Computed properties of K3BiTe4 (I-43m)

K3BiTe4 was derived from K3SbTe4 (I-43m) by replacing Sb by Bi.

Method
We optimised the atoms and lattice with plane-wave r2SCAN in VASP, keeping the symmetry. We then ran the hybrid r2SCAN0 (VASP) on the result. For comparison we relaxed it with PBEsol (VASP) and the machine-learned potential PET-OMat-S.

Computing times, on virtual CPUs of a shared AMD EPYC server
Method | k-points | One run
r2SCAN (VASP) | 4×4×4 | not given
r2SCAN (GPAW) | 4×4×4 | 2.7 min on 4 CPUs
PBEsol (VASP) | 4×4×4 | not given
SCAN+rVV10 (VASP) | 4×4×4 | not given
mBJ (VASP) | 4×4×4 | not given
r2SCAN0 (VASP) | 2×2×2 | not given
PET-OMat-S | n/a | under 1 s on 1 CPU
One run is the wall time to compute the 8-atom cell from scratch, at fixed geometry with those k-points, plus any analysis of its bands, orbitals and charges, which differs between methods.

Spin-orbit coupling is left out of the properties listed below, though the crystal holds Bi and Te. r2SCAN0 is a global hybrid on r2SCAN. r2SCAN0 typically makes a semiconductor's gap 0.7 eV too wide.

Structure
data_K3BiTe4
_symmetry_space_group_name_H-M 'I-43m'
_symmetry_Int_Tables_number 217
_cell_length_a 8.565
_cell_length_b 8.565
_cell_length_c 8.565
_cell_angle_alpha 90
_cell_angle_beta 90
_cell_angle_gamma 90
loop_
_atom_site_label
_atom_site_fract_x
_atom_site_fract_y
_atom_site_fract_z
K1 0 0 0.5
Bi1 0 0 0
Te1 0.3074 0.3074 0.3074

K has 4 Te at 3.52 Å; Bi has 4 Te at 2.86 Å.

Properties
Property | Method and value
Band gap (eV) | r2SCAN gives 0.00, r2SCAN0 gives 1.01, PBEsol gives 0.00
Formation energy (eV/atom) | r2SCAN gives −0.763, PBEsol gives −0.573, PET-OMat-S gives −0.623
Volume per atom (Å³) | r2SCAN gives 39.27, PBEsol gives 36.71, PET-OMat-S gives 39.32
Bulk modulus (GPa) | PBEsol gives 13, PET-OMat-S gives 12
Shear modulus (GPa) | PBEsol gives 5, PET-OMat-S gives 5
Debye temperature from elasticity (K) | PBEsol gives 99, PET-OMat-S gives 99
Highest TO phonon at Γ (cm⁻¹) | r2SCAN gives 149, PBEsol gives 144, PET-OMat-S gives 138

It has no band gap in r2SCAN.

Stability
At 0 K, r2SCAN finds no imaginary vibration at the zone centre.